Monoclinic AlInGa2Sb4 from first principles

AlInGa2Sb4 was derived from InGaSb2 (P3m1; itself made from InN by substitution) by making a 2 + 2 superlattice of In and Al (11-20) planes.

How was it computed?
The DFT code relaxed the cell in PBEsol, with the DFT code's soft PAW datasets, plane waves to 420 eV, Gaussian smearing of 0.02 eV. A copy was also relaxed with the machine-learned potential PET-OMat-S.

Computing times, on virtual CPUs of a shared Intel Xeon (Granite Rapids) server
Method | k-points | One run
PBEsol | 4×3×3 | 4.3 min on 2 CPUs
PET-OMat-S | n/a | under 1 s on 1 CPU
One run is the wall time to compute the 16-atom cell from scratch, at fixed geometry with those k-points, plus any analysis of its bands, orbitals and charges, which differs between methods.

Where are the atoms?
The crystal is monoclinic (Pc). Its primitive cell in extended XYZ format, in Å:
16
Lattice="7.2317 0 0 0 7.59 0 0 0 8.7841" pbc="T T T"
Ga 7.218 2.509 0.028
Ga 7.209 2.542 4.365
Ga 7.218 6.304 2.168
Ga 7.209 6.337 6.615
Al 3.595 0.002 0.029
Al 3.595 3.797 2.167
In 3.58 0.005 4.344
In 3.58 3.8 6.636
Sb 0.91 7.588 0.006
Sb 0.767 7.581 4.384
Sb 0.91 3.793 2.19
Sb 0.767 3.786 6.596
Sb 4.557 2.46 0.099
Sb 4.561 2.612 4.313
Sb 4.557 6.255 2.097
Sb 4.561 6.407 6.667

Al has 4 Sb at 2.63 to 2.69 Å; In has 4 Sb at 2.79 to 2.81 Å; Ga has 4 Sb at 2.65 to 2.68 Å.

What is known of its stability?
At 0 K, PET-OMat-S finds no imaginary vibration at the zone centre.

What does the calculation predict?
Method | Formation energy (eV/atom) | Volume per atom (Å³) | Bulk modulus (GPa)
PBEsol | −0.088 | 30.13 | n/a
PET-OMat-S | −0.123 | 31.68 | 42

It has no band gap in PBEsol.